Relaxed structures: ZnTiO3

Biaxial strain was applied to ZnTiO3 in the (0001) plane. Positive strain is tensile. The atoms and the rest of the lattice relaxed, so that the only stress is the imposed one.

ZnTiO3 (R-3), relaxed in LDA+U (SIESTA):
{"group": "R-3", "cell": {"a": 5.064, "c": 13.636}, "sites": [["O", "18f", 0.0182, 0.3134, 0.2535], ["Ti", "6c", 0, 0, 0.3515], ["Zn", "6c", 0, 0, 0.137]]}

ZnTiO3 (R-3), -1.2% biaxial strain in the (0001) plane, relaxed in r2SCAN (our DFT code):
{"group": "R-3", "cell": {"a": 5.01, "c": 14.018}, "sites": [["O", "18f", 0.0168, 0.6473, 0.9209], ["Ti", "6c", 0, 0, 0.354], ["Zn", "6c", 0, 0, 0.1411]]}

ZnTiO3 (R-3), -1.2% biaxial strain in the (0001) plane, relaxed in PBEsol (our DFT code):
{"group": "R-3", "cell": {"a": 5.0, "c": 13.973}, "sites": [["O", "18f", 0.0172, 0.6475, 0.9209], ["Ti", "6c", 0, 0, 0.3538], ["Zn", "6c", 0, 0, 0.141]]}

ZnTiO3 (R-3), -1.2% biaxial strain in the (0001) plane, relaxed in SG4 (VASP):
{"group": "R-3", "cell": {"a": 5.008, "c": 13.999}, "sites": [["O", "18f", 0.0173, 0.6469, 0.9209], ["Ti", "6c", 0, 0, 0.3537], ["Zn", "6c", 0, 0, 0.1413]]}

ZnTiO3 (R-3), -1.2% biaxial strain in the (0001) plane, relaxed in r2SCAN+D3(BJ)-ATM (our DFT code):
{"group": "R-3", "cell": {"a": 5.001, "c": 13.976}, "sites": [["O", "18f", 0.017, 0.6475, 0.9208], ["Ti", "6c", 0, 0, 0.354], ["Zn", "6c", 0, 0, 0.1412]]}

ZnTiO3 (R-3), -1.2% biaxial strain in the (0001) plane, relaxed in LDA+U (SIESTA):
{"group": "R-3", "cell": {"a": 5.003, "c": 13.792}, "sites": [["O", "18f", 0.0176, 0.3133, 0.2535], ["Ti", "6c", 0, 0, 0.3514], ["Zn", "6c", 0, 0, 0.1388]]}

ZnTiO3 (R-3), +1.2% biaxial strain in the (0001) plane, relaxed in r2SCAN (our DFT code):
{"group": "R-3", "cell": {"a": 5.132, "c": 13.738}, "sites": [["O", "18f", 0.0158, 0.6452, 0.9209], ["Ti", "6c", 0, 0, 0.3545], ["Zn", "6c", 0, 0, 0.1379]]}

ZnTiO3 (R-3), +1.2% biaxial strain in the (0001) plane, relaxed in PBEsol (our DFT code):
{"group": "R-3", "cell": {"a": 5.121, "c": 13.679}, "sites": [["O", "18f", 0.0161, 0.6454, 0.9209], ["Ti", "6c", 0, 0, 0.3543], ["Zn", "6c", 0, 0, 0.1378]]}

ZnTiO3 (R-3), +1.2% biaxial strain in the (0001) plane, relaxed in SG4 (VASP):
{"group": "R-3", "cell": {"a": 5.13, "c": 13.703}, "sites": [["O", "18f", 0.0163, 0.6449, 0.9209], ["Ti", "6c", 0, 0, 0.3543], ["Zn", "6c", 0, 0, 0.1381]]}

ZnTiO3 (R-3), +1.2% biaxial strain in the (0001) plane, relaxed in r2SCAN+D3(BJ)-ATM (our DFT code):
{"group": "R-3", "cell": {"a": 5.123, "c": 13.692}, "sites": [["O", "18f", 0.016, 0.3706, 0.9208], ["Ti", "6c", 0, 0, 0.3545], ["Zn", "6c", 0, 0, 0.138]]}

ZnTiO3 (R-3), +1.2% biaxial strain in the (0001) plane, relaxed in LDA+U (SIESTA):
{"group": "R-3", "cell": {"a": 5.125, "c": 13.486}, "sites": [["O", "18f", 0.0187, 0.7051, 0.2535], ["Ti", "6c", 0, 0, 0.3516], ["Zn", "6c", 0, 0, 0.1353]]}

ZnTiO3 (R-3), +2.4% biaxial strain in the (0001) plane, relaxed in r2SCAN (our DFT code):
{"group": "R-3", "cell": {"a": 5.193, "c": 13.609}, "sites": [["O", "18f", 0.0151, 0.6444, 0.921], ["Ti", "6c", 0, 0, 0.3548], ["Zn", "6c", 0, 0, 0.1364]]}

ZnTiO3 (R-3), +2.4% biaxial strain in the (0001) plane, relaxed in PBEsol (our DFT code):
{"group": "R-3", "cell": {"a": 5.182, "c": 13.544}, "sites": [["O", "18f", 0.0155, 0.3709, 0.9209], ["Ti", "6c", 0, 0, 0.3546], ["Zn", "6c", 0, 0, 0.1363]]}

ZnTiO3 (R-3), +2.4% biaxial strain in the (0001) plane, relaxed in SG4 (VASP):
{"group": "R-3", "cell": {"a": 5.191, "c": 13.565}, "sites": [["O", "18f", 0.0157, 0.3716, 0.921], ["Ti", "6c", 0, 0, 0.3546], ["Zn", "6c", 0, 0, 0.1366]]}

ZnTiO3 (R-3), +2.4% biaxial strain in the (0001) plane, relaxed in r2SCAN+D3(BJ)-ATM (our DFT code):
{"group": "R-3", "cell": {"a": 5.183, "c": 13.561}, "sites": [["O", "18f", 0.0154, 0.3708, 0.9208], ["Ti", "6c", 0, 0, 0.3548], ["Zn", "6c", 0, 0, 0.1365]]}

ZnTiO3 (R-3), +2.4% biaxial strain in the (0001) plane, relaxed in LDA+U (SIESTA):
{"group": "R-3", "cell": {"a": 5.185, "c": 13.343}, "sites": [["O", "18f", 0.0189, 0.7052, 0.2536], ["Ti", "6c", 0, 0, 0.3516], ["Zn", "6c", 0, 0, 0.1338]]}

ZnTiO3 (R-3), +2.4% biaxial strain in the (0001) plane, other dimensions held, relaxed in r2SCAN (our DFT code):
{"group": "R-3", "cell": {"a": 5.193, "c": 13.874}, "sites": [["O", "18f", 0.0143, 0.6437, 0.9215], ["Ti", "6c", 0, 0, 0.3546], ["Zn", "6c", 0, 0, 0.137]]}

ZnTiO3 (R-3), +2.4% biaxial strain in the (0001) plane, other dimensions held, relaxed in PBEsol (our DFT code):
{"group": "R-3", "cell": {"a": 5.182, "c": 13.822}, "sites": [["O", "18f", 0.0147, 0.3707, 0.9214], ["Ti", "6c", 0, 0, 0.3544], ["Zn", "6c", 0, 0, 0.1371]]}

ZnTiO3 (R-3), +2.4% biaxial strain in the (0001) plane, other dimensions held, relaxed in SG4 (VASP):
{"group": "R-3", "cell": {"a": 5.191, "c": 13.849}, "sites": [["O", "18f", 0.0149, 0.3715, 0.9215], ["Ti", "6c", 0, 0, 0.3543], ["Zn", "6c", 0, 0, 0.1375]]}

ZnTiO3 (R-3), +2.4% biaxial strain in the (0001) plane, other dimensions held, relaxed in r2SCAN+D3(BJ)-ATM (our DFT code):
{"group": "R-3", "cell": {"a": 5.183, "c": 13.831}, "sites": [["O", "18f", 0.0146, 0.3706, 0.9213], ["Ti", "6c", 0, 0, 0.3546], ["Zn", "6c", 0, 0, 0.1372]]}

ZnTiO3 (R-3), +2.4% biaxial strain in the (0001) plane, other dimensions held, relaxed in LDA+U (SIESTA):
{"group": "R-3", "cell": {"a": 5.185, "c": 13.638}, "sites": [["O", "18f", 0.0189, 0.6471, 0.921], ["Ti", "6c", 0, 0, 0.351], ["Zn", "6c", 0, 0, 0.1347]]}
